Crystal record: HfTa3Pt8 (Immm)

HfTa3Pt8 was built from NbPt2 (Immm) by replacing Nb by Hf, then replacing 75% of the Hf by Ta in an ordered pattern.

r2SCAN: meta-GGA DFT, gave the structure
PBEsol: plane-wave DFT, relaxed for itself
MACE-MPA-0: machine-learned potential, relaxed for itself

Computing times, on virtual CPUs of a shared AMD EPYC server
Method | k-points | One run
r2SCAN | 7×7×7 | 2.3 min on 1 CPU
PBEsol | 7×7×7 | 86 s on 1 CPU
MACE-MPA-0 | n/a | under 1 s on 1 CPU
One run is the wall time to compute the 12-atom cell from scratch, at fixed geometry with those k-points, plus any analysis of its bands, orbitals and charges, which differs between methods.

The density of states is a broadened average over interpolated bands, and can be 20% or more from the value at the Fermi level itself.

data_HfTa3Pt8
_symmetry_space_group_name_H-M 'Immm'
_symmetry_Int_Tables_number 71
_cell_length_a 4.804
_cell_length_b 8.499
_cell_length_c 9.637
_cell_angle_alpha 90
_cell_angle_beta 90
_cell_angle_gamma 90
loop_
_atom_site_label
_atom_site_fract_x
_atom_site_fract_y
_atom_site_fract_z
Ta1 0 0 0
Ta2 0 0.5 0.2482
Hf1 0 0 0.5
Pt1 0 0.1617 0.2433
Pt2 0 0.3395 0
Pt3 0.5 0.1595 0

Property | r2SCAN | PBEsol | MACE-MPA-0
Formation energy (eV/atom) | −0.900 | −0.829 | −0.839
Volume per atom (Å³) | 16.40 | 16.15 | 16.69
Bulk modulus (GPa) | n/a | 259 | 240
Density of states within 0.4 eV of E_F (states/eV per atom) | 0.31 | 0.34 | n/a
Shear modulus (GPa) | n/a | 83 | 73
Debye temperature from elasticity (K) | n/a | 273 | 258

It has no band gap in r2SCAN, and the states at the Fermi level are mainly Ta d and Pt d.

At 0 K, r2SCAN finds it unstable, with imaginary vibration at the zone centre (down to 35i cm⁻¹).